Relaxed structures: CuGaSe2

Hydrostatic pressure was applied to CuGaSe2. The atoms and the lattice relaxed at each pressure.

CuGaSe2 (I-42d), relaxed in revPBE+D3(BJ) (CP2K):
{"group": "I-42d", "cell": {"a": 5.59, "c": 11.062}, "sites": [["Cu", "4a", 0, 0, 0], ["Ga", "4b", 0, 0, 0.5], ["Se", "8d", 0.2448, 0.75, 0.125]]}

CuGaSe2 (I-42d), at 2 GPa, relaxed in PBEsol (GPAW):
{"group": "I-42d", "cell": {"a": 5.542, "c": 11.021}, "sites": [["Cu", "4a", 0, 0, 0], ["Ga", "4b", 0, 0, 0.5], ["Se", "8d", 0.2407, 0.75, 0.125]]}

CuGaSe2 (I-42d), at 4 GPa, relaxed in PBEsol (GPAW):
{"group": "I-42d", "cell": {"a": 5.499, "c": 10.935}, "sites": [["Cu", "4a", 0, 0, 0], ["Ga", "4b", 0, 0, 0.5], ["Se", "8d", 0.2403, 0.75, 0.125]]}

CuGaSe2 (I-42d), at 6 GPa, relaxed in PBEsol (GPAW):
{"group": "I-42d", "cell": {"a": 5.461, "c": 10.858}, "sites": [["Cu", "4a", 0, 0, 0], ["Ga", "4b", 0, 0, 0.5], ["Se", "8d", 0.24, 0.75, 0.125]]}

CuGaSe2 (I-42d), at 6 GPa, relaxed in revPBE+D3(BJ) (CP2K):
{"group": "I-42d", "cell": {"a": 5.461, "c": 10.794}, "sites": [["Cu", "4a", 0, 0, 0], ["Ga", "4b", 0, 0, 0.5], ["Se", "8d", 0.2436, 0.75, 0.125]]}
